Relaxed structures: SnSi3C

Films of SnSi3C with (11-20) faces were cut to different thicknesses. Each has the bulk's composition, and bare surfaces. Indices refer to the conventional cell of the ordered crystal (R3m). The in-plane lattice was held at the bulk's, and all atoms relaxed.

SnSi3C (R3m), relaxed in PBEsol:
{"group": "R3m", "cell": {"a": 3.681, "c": 46.719}, "sites": [["C", "3a", 0, 0, 0.1462], ["C", "3a", 0, 0, 0.2962], ["Si", "3a", 0, 0, 0.1058], ["Si", "3a", 0, 0, 0.5508], ["Si", "3a", 0, 0, 0.7041], ["Si", "3a", 0, 0, 0.7534], ["Si", "3a", 0, 0, 0.9024], ["Si", "3a", 0, 0, 0.9526], ["Sn", "3a", 0, 0, 0.3434], ["Sn", "3a", 0, 0, 0.4951]]}

The (11-20) surface of SnSi3C (R3m), 5.5 Å film, relaxed in r2SCAN:
30
Lattice="15.6705 -0.026 0 -0.8699 6.3748 0 0 0 16.6809" pbc="T T F"
Si 13.379 4.745 5.873
Si 4.453 6.1 6.025
Sn 15.096 0.839 6.524
C 8.521 2.176 6.56
Sn 7.829 0.163 6.689
Si 10.222 2.617 6.744
Si 1.777 3.408 7.05
Si 4.059 4.041 7.036
Si 11.309 4.668 6.987
C 1.361 1.553 7.574
Si 2.402 0.13 8.34
Si 4.779 0.211 8.34
Si 11.469 1.514 8.34
Si 13.703 1.955 8.34
Si 5.194 2.562 8.34
Sn 7.682 3.201 8.34
Sn 14.405 4.461 8.34
C 0.958 4.597 8.34
C 8.003 5.408 8.34
Si 9.804 5.771 8.34
C 1.361 1.553 9.107
Si 1.777 3.408 9.631
Si 4.059 4.041 9.645
Si 11.309 4.668 9.694
Si 10.222 2.617 9.937
Sn 7.829 0.163 9.992
C 8.521 2.176 10.121
Sn 15.096 0.839 10.157
Si 4.453 6.1 10.656
Si 13.379 4.745 10.807

The (11-20) surface of SnSi3C (R3m), 5.5 Å film, relaxed in PBEsol:
30
Lattice="15.7174 0.0001 0 -0.862 6.3168 0 0 0 16.6809" pbc="T T F"
Si 13.478 4.699 5.87
Si 4.466 6.1 6.018
Sn 15.15 0.86 6.531
C 8.546 2.178 6.552
Sn 7.829 0.185 6.708
Si 10.238 2.634 6.825
Si 1.779 3.396 7.04
Si 4.071 4.035 7.037
Si 11.438 4.624 7.063
C 1.359 1.556 7.58
Si 2.407 0.13 8.34
Si 4.775 0.177 8.34
Si 11.516 1.46 8.34
Si 13.742 1.967 8.34
Si 5.18 2.526 8.34
Sn 7.671 3.158 8.34
Sn 14.486 4.462 8.34
C 0.97 4.568 8.34
C 8.005 5.355 8.34
Si 9.808 5.678 8.34
C 1.359 1.556 9.101
Si 1.779 3.396 9.641
Si 4.071 4.035 9.644
Si 11.438 4.624 9.618
Si 10.238 2.634 9.855
Sn 7.829 0.185 9.973
C 8.546 2.178 10.129
Sn 15.15 0.86 10.15
Si 4.466 6.1 10.663
Si 13.478 4.699 10.811

The (11-20) surface of SnSi3C (R3m), 7.4 Å film, relaxed in r2SCAN:
40
Lattice="15.6705 -0.026 0 -0.8699 6.3748 0 0 0 18.5214" pbc="T T F"
Si 12.964 5.196 5.436
Si 4.867 5.861 5.919
Si 10.597 5.112 6.175
Sn 14.97 0.948 6.541
Sn 7.598 6.239 6.5
Si 10.228 2.81 6.613
C 8.656 2.03 6.721
Si 4.076 3.933 6.934
C 1.391 1.504 7.013
Si 1.817 3.276 7.133
Si 2.352 0.024 7.383
C 0.786 4.72 7.371
Sn 14.296 4.556 7.746
Si 4.674 0.164 7.984
Si 11.482 1.629 8.229
Sn 7.671 3.082 8.349
Si 13.753 2.129 8.443
Si 5.099 2.5 8.429
C 8.148 5.284 8.425
Si 9.979 5.668 8.38
C 8.583 2.096 10.096
Si 10.414 2.48 10.141
Si 13.318 5.316 10.078
Si 4.664 5.687 10.092
Sn 7.236 6.269 10.172
Si 11.047 4.817 10.293
Si 4.24 3.351 10.537
Sn 14.731 1.368 10.776
Si 1.917 3.211 11.138
C 1.221 1.532 11.15
Si 2.252 0.089 11.388
C 0.956 4.691 11.509
Si 4.511 0.745 11.588
C 8.221 5.217 11.8
Si 9.793 5.998 11.908
Sn 8.033 3.052 12.021
Sn 14.535 4.136 11.98
Si 11.032 1.924 12.346
Si 5.302 2.674 12.602
Si 13.399 2.009 13.086
